Ca2Pd2Al2SiGe (Pm)

This crystal was built from CaPdGaGe (R3m) by replacing Ga by Al, then making a 1 + 1 superlattice of Ge and Si (10-10) planes (on the ordered crystal's own axes).

Method
Structure relaxed by r2SCAN in the program VASP. Relaxed separately: PBEsol (VASP) and the machine-learned potential PET-OMat-S.

Computing times, on virtual CPUs of a shared AMD EPYC server
Method | k-points | One run
r2SCAN (VASP) | 9×8×6 | not given
r2SCAN (GPAW) | 9×8×6 | 8.3 min on 8 CPUs
PBEsol (VASP) | 9×8×6 | not given
PET-OMat-S | n/a | under 1 s on 1 CPU
One run is the wall time to compute the 8-atom cell from scratch, at fixed geometry with those k-points, plus any analysis of its bands, orbitals and charges, which differs between methods.

The density of states is a broadened average over interpolated bands, and can be 20% or more from the value at the Fermi level itself. The k-mesh alone can make changes of about 3% in the density of states, so its trend here is hardly resolved.

Structure
The crystal is monoclinic, Pm (No. 6), with a = 5.819 Å, b = 4.259 Å, c = 7.214 Å, β = 112.1°. Its sites are Ca 1a (0.015, 0, 0.002), 1b (0.498, 1/2, 0.492); Al 1a (0.067, 0, 0.468), 1b (0.576, 1/2, 0.961); Si 1a (0.604, 0, 0.197); Ge 1b (0.082, 1/2, 0.710); Pd 1a (0.391, 0, 0.811), 1b (0.875, 1/2, 0.306).

Properties
Formation energy (eV/atom): r2SCAN gives −0.638, PBEsol gives −0.618, PET-OMat-S gives −0.599
Volume per atom (Å³): r2SCAN gives 20.70, PBEsol gives 20.25, PET-OMat-S gives 20.93
Bulk modulus (GPa): PET-OMat-S gives 65
Density of states within 0.4 eV of E_F (states/eV per atom): r2SCAN gives 0.42, PBEsol gives 0.44

It has no band gap in r2SCAN.

Stability
At 0 K, PET-OMat-S finds no imaginary vibration in a supercell of 32 atoms.